WRuP2Br2 (P-6m2)

This crystal was built from WMoP2I2 (P-6m2; itself made from WSe2 by substitution) by replacing I by Br, then replacing Mo by Ru.

Method
We optimised the atoms and lattice with plane-wave rev-vdW-DF2 in VASP, keeping the symmetry.

Computing times, on virtual CPUs of a shared server
Method | k-points | One run
rev-vdW-DF2 (VASP) | 15×15×3 | not given
rSCAN (GPAW) | 15×15×3 | 2.7 min on 4 CPUs
One run is the wall time to compute the 6-atom cell from scratch, at fixed geometry with those k-points, plus any analysis of its bands, orbitals and charges, which differs between methods.

A machine-learned potential finds that this structure, once disturbed, distorts and gains at least 197 meV per atom. The density of states is a broadened average over interpolated bands, and can be 20% or more from the value at the Fermi level itself. The formation energy's elemental references include the Br2 molecule and orthorhombic P.

Structure
data_WRuP2Br2
_symmetry_space_group_name_H-M 'P-6m2'
_symmetry_Int_Tables_number 187
_cell_length_a 3.353
_cell_length_b 3.353
_cell_length_c 11.803
_cell_angle_alpha 90
_cell_angle_beta 90
_cell_angle_gamma 120
loop_
_atom_site_label
_atom_site_fract_x
_atom_site_fract_y
_atom_site_fract_z
P1 0.3333 0.6667 0.3735
Ru1 0.3333 0.6667 0
Br1 0.6667 0.3333 0.1475
W1 0.6667 0.3333 0.5

Properties
Formation energy (eV/atom): rev-vdW-DF2 gives 0.172
Volume per atom (Å³): rev-vdW-DF2 gives 19.15
Density of states at E_F (states/eV per atom): rev-vdW-DF2 gives 1.20

It has no band gap in rev-vdW-DF2.

Stability
In rev-vdW-DF2 it is unstable against its elements.